Relaxed structures: BaBiO2I

Shear strain was applied to BaBiO2I between [100] and [001]. The strain is the decrease of the right angle between them, in hundredths of a radian. Only the atoms relaxed in the strained cells.

BaBiO2I (I4mm), relaxed in r2SCAN (our DFT code):
{"group": "I4mm", "cell": {"a": 4.136, "c": 14.473}, "sites": [["Ba", "2a", 0, 0, 0.9873], ["Bi", "2a", 0, 0, 0.659], ["I", "2a", 0, 0, 0.3348], ["O", "4b", 0, 0.5, 0.0948]]}

BaBiO2I (I4mm), relaxed in AM05 (Quantum ESPRESSO):
{"group": "I4mm", "cell": {"a": 4.137, "c": 14.348}, "sites": [["Ba", "2a", 0, 0, 0.9879], ["Bi", "2a", 0, 0, 0.6604], ["I", "2a", 0, 0, 0.3332], ["O", "4b", 0, 0.5, 0.0947]]}

BaBiO2I (I4mm), relaxed in r2SCAN-L (VASP):
{"group": "I4mm", "cell": {"a": 4.146, "c": 14.377}, "sites": [["Ba", "2a", 0, 0, 0.987], ["Bi", "2a", 0, 0, 0.6597], ["I", "2a", 0, 0, 0.3352], ["O", "4b", 0, 0.5, 0.0944]]}

BaBiO2I (I4mm), +2.25% shear strain between [100] and [001], relaxed in r2SCAN (our DFT code):
{"group": "Cm", "cell": {"a": 14.964, "b": 4.136, "c": 4.136, "beta": 104.75}, "sites": [["Ba", "2a", 0.4873, 0.5, 0.9915], ["Bi", "2a", 0.1589, 0.5, 0.6493], ["I", "2a", 0.3349, 0, 0.3438], ["O", "2a", 0.0948, 0, 0.5922], ["O", "2a", 0.0948, 0.5, 0.0941]]}

BaBiO2I (I4mm), +2.25% shear strain between [100] and [001], relaxed in PBEsol (our DFT code):
{"group": "Cm", "cell": {"a": 14.571, "b": 4.107, "c": 4.107, "beta": 105.08}, "sites": [["Ba", "2a", 0.0129, 0, 0.0086], ["Bi", "2a", 0.3376, 0, 0.3461], ["I", "2a", 0.1685, 0.5, 0.6615], ["O", "2a", 0.405, 0, 0.9056], ["O", "2a", 0.4051, 0.5, 0.4074]]}

BaBiO2I (I4mm), +2.25% shear strain between [100] and [001], relaxed in r2SCAN-L (VASP):
{"group": "Cm", "cell": {"a": 14.875, "b": 4.146, "c": 4.146, "beta": 104.89}, "sites": [["Ba", "2a", 0.013, 0, 0.0089], ["Bi", "2a", 0.3404, 0, 0.3497], ["I", "2a", 0.1646, 0.5, 0.6559], ["O", "2a", 0.4056, 0, 0.9065], ["O", "2a", 0.4056, 0.5, 0.4082]]}

BaBiO2I (I4mm), +4.5% shear strain between [100] and [001], relaxed in r2SCAN (our DFT code):
{"group": "Cm", "cell": {"a": 14.877, "b": 4.136, "c": 4.137, "beta": 103.55}, "sites": [["Ba", "2a", 0.4874, 0.5, 0.9956], ["Bi", "2a", 0.1588, 0.5, 0.6398], ["I", "2a", 0.3352, 0, 0.3529], ["O", "2a", 0.0946, 0, 0.5893], ["O", "2a", 0.0948, 0.5, 0.0932]]}

BaBiO2I (I4mm), +4.5% shear strain between [100] and [001], relaxed in PBEsol (our DFT code):
{"group": "Cm", "cell": {"a": 14.485, "b": 4.107, "c": 4.108, "beta": 103.88}, "sites": [["Ba", "2a", 0.013, 0, 0.0045], ["Bi", "2a", 0.3378, 0, 0.3548], ["I", "2a", 0.168, 0.5, 0.6533], ["O", "2a", 0.4051, 0, 0.9066], ["O", "2a", 0.4053, 0.5, 0.4101]]}

BaBiO2I (I4mm), +4.5% shear strain between [100] and [001], relaxed in r2SCAN-L (VASP):
{"group": "Cm", "cell": {"a": 14.787, "b": 4.146, "c": 4.147, "beta": 103.69}, "sites": [["Ba", "2a", 0.013, 0, 0.0048], ["Bi", "2a", 0.3405, 0, 0.3589], ["I", "2a", 0.1643, 0.5, 0.6468], ["O", "2a", 0.4056, 0, 0.9076], ["O", "2a", 0.4058, 0.5, 0.4111]]}

BaBiO2I (I4mm), +6.75% shear strain between [100] and [001], relaxed in r2SCAN (our DFT code):
{"group": "Cm", "cell": {"a": 14.791, "b": 4.136, "c": 4.138, "beta": 102.34}, "sites": [["Ba", "2a", 0.4873, 0.5, 0.9994], ["Bi", "2a", 0.1586, 0.5, 0.6304], ["I", "2a", 0.3358, 0, 0.3634], ["O", "2a", 0.0944, 0, 0.586], ["O", "2a", 0.0947, 0.5, 0.0916]]}

BaBiO2I (I4mm), +6.75% shear strain between [100] and [001], relaxed in PBEsol (our DFT code):
{"group": "Cm", "cell": {"a": 14.399, "b": 4.107, "c": 4.109, "beta": 102.68}, "sites": [["Ba", "2a", 0.0131, 0, 0.0006], ["Bi", "2a", 0.3381, 0, 0.3638], ["I", "2a", 0.1671, 0.5, 0.6436], ["O", "2a", 0.4051, 0, 0.908], ["O", "2a", 0.4057, 0.5, 0.4132]]}

BaBiO2I (I4mm), +6.75% shear strain between [100] and [001], relaxed in AM05 (Quantum ESPRESSO):
{"group": "Cm", "cell": {"a": 14.668, "b": 4.137, "c": 4.139, "beta": 102.49}, "sites": [["Ba", "2a", 0.4877, 0.5, 0.0002], ["Bi", "2a", 0.1598, 0.5, 0.6305], ["I", "2a", 0.3347, 0, 0.3655], ["O", "2a", 0.094, 0, 0.5853], ["O", "2a", 0.0946, 0.5, 0.0893]]}

BaBiO2I (I4mm), +6.75% shear strain between [100] and [001], relaxed in r2SCAN-L (VASP):
{"group": "Cm", "cell": {"a": 14.701, "b": 4.146, "c": 4.148, "beta": 102.49}, "sites": [["Ba", "2a", 0.013, 0, 0.0009], ["Bi", "2a", 0.3408, 0, 0.3679], ["I", "2a", 0.1637, 0.5, 0.6368], ["O", "2a", 0.4056, 0, 0.9093], ["O", "2a", 0.4061, 0.5, 0.4144]]}
